Relaxed structures: Mo4S5Se3

Biaxial strain was applied to Mo4S5Se3 in the (001) plane. Positive strain is tensile. Indices refer to the conventional cell of the ordered crystal (Pm). On the hexagonal axes of the simpler crystal in which S and Se aren't told apart, (001) is of the type {0001}. The atoms and the rest of the lattice relaxed, so that the only stress is the imposed one.

Mo4S5Se3 (Pm), relaxed in PBE+D3(BJ) (VASP):
{"group": "Pm", "cell": {"a": 5.527, "b": 3.196, "c": 12.407, "beta": 90.45}, "sites": [["Mo", "1a", 0.1693, 0, 0.246], ["Mo", "1a", 0.8277, 0, 0.7519], ["Mo", "1b", 0.3281, 0.5, 0.7518], ["Mo", "1b", 0.6748, 0.5, 0.2455], ["S", "1a", 0.1634, 0, 0.8751], ["S", "1a", 0.837, 0, 0.1202], ["S", "1a", 0.84, 0, 0.3707], ["S", "1b", 0.3359, 0.5, 0.1224], ["S", "1b", 0.6593, 0.5, 0.6285], ["Se", "1a", 0.1583, 0, 0.613], ["Se", "1b", 0.3424, 0.5, 0.3841], ["Se", "1b", 0.6638, 0.5, 0.8909]]}

Mo4S5Se3 (Pm), -0.8% biaxial strain in the (001) plane, relaxed in PBE+D3(BJ) (VASP):
{"group": "Pm", "cell": {"a": 5.483, "b": 3.17, "c": 12.445, "beta": 90.45}, "sites": [["Mo", "1a", 0.1693, 0, 0.2459], ["Mo", "1a", 0.8279, 0, 0.7519], ["Mo", "1b", 0.3283, 0.5, 0.7518], ["Mo", "1b", 0.6744, 0.5, 0.2454], ["S", "1a", 0.1636, 0, 0.8755], ["S", "1a", 0.8368, 0, 0.1199], ["S", "1a", 0.8398, 0, 0.371], ["S", "1b", 0.3356, 0.5, 0.122], ["S", "1b", 0.6595, 0.5, 0.6282], ["Se", "1a", 0.1584, 0, 0.6127], ["Se", "1b", 0.3422, 0.5, 0.3844], ["Se", "1b", 0.664, 0.5, 0.8913]]}

Mo4S5Se3 (Pm), -1.6% biaxial strain in the (001) plane, relaxed in PBE+D3(BJ) (VASP):
{"group": "Pm", "cell": {"a": 5.439, "b": 3.145, "c": 12.483, "beta": 90.46}, "sites": [["Mo", "1a", 0.1697, 0, 0.2459], ["Mo", "1a", 0.8278, 0, 0.7519], ["Mo", "1b", 0.3282, 0.5, 0.7518], ["Mo", "1b", 0.6743, 0.5, 0.2454], ["S", "1a", 0.1636, 0, 0.8759], ["S", "1a", 0.8369, 0, 0.1196], ["S", "1a", 0.84, 0, 0.3712], ["S", "1b", 0.3356, 0.5, 0.1215], ["S", "1b", 0.6593, 0.5, 0.6278], ["Se", "1a", 0.1581, 0, 0.6124], ["Se", "1b", 0.3425, 0.5, 0.3848], ["Se", "1b", 0.6639, 0.5, 0.8916]]}

Mo4S5Se3 (Pm), -2.4% biaxial strain in the (001) plane, relaxed in PBE+D3(BJ) (VASP):
{"group": "Pm", "cell": {"a": 5.395, "b": 3.119, "c": 12.523, "beta": 90.49}, "sites": [["Mo", "1a", 0.1699, 0, 0.2459], ["Mo", "1a", 0.8278, 0, 0.752], ["Mo", "1b", 0.3282, 0.5, 0.7519], ["Mo", "1b", 0.6741, 0.5, 0.2453], ["S", "1a", 0.1638, 0, 0.8764], ["S", "1a", 0.8368, 0, 0.1193], ["S", "1a", 0.8402, 0, 0.3715], ["S", "1b", 0.3354, 0.5, 0.1211], ["S", "1b", 0.6592, 0.5, 0.6275], ["Se", "1a", 0.1579, 0, 0.6121], ["Se", "1b", 0.3427, 0.5, 0.3851], ["Se", "1b", 0.6641, 0.5, 0.892]]}

Mo4S5Se3 (Pm), -2.4% biaxial strain in the (001) plane, other dimensions held, relaxed in PBE+D3(BJ) (VASP):
{"group": "Pm", "cell": {"a": 5.395, "b": 3.119, "c": 12.407, "beta": 90.44}, "sites": [["Mo", "1a", 0.1695, 0, 0.2459], ["Mo", "1a", 0.8281, 0, 0.7519], ["Mo", "1b", 0.3285, 0.5, 0.7519], ["Mo", "1b", 0.6738, 0.5, 0.2453], ["S", "1a", 0.1638, 0, 0.8774], ["S", "1a", 0.8368, 0, 0.1183], ["S", "1a", 0.8395, 0, 0.3726], ["S", "1b", 0.3352, 0.5, 0.1201], ["S", "1b", 0.6598, 0.5, 0.6263], ["Se", "1a", 0.1585, 0, 0.611], ["Se", "1b", 0.3422, 0.5, 0.3862], ["Se", "1b", 0.6642, 0.5, 0.893]]}
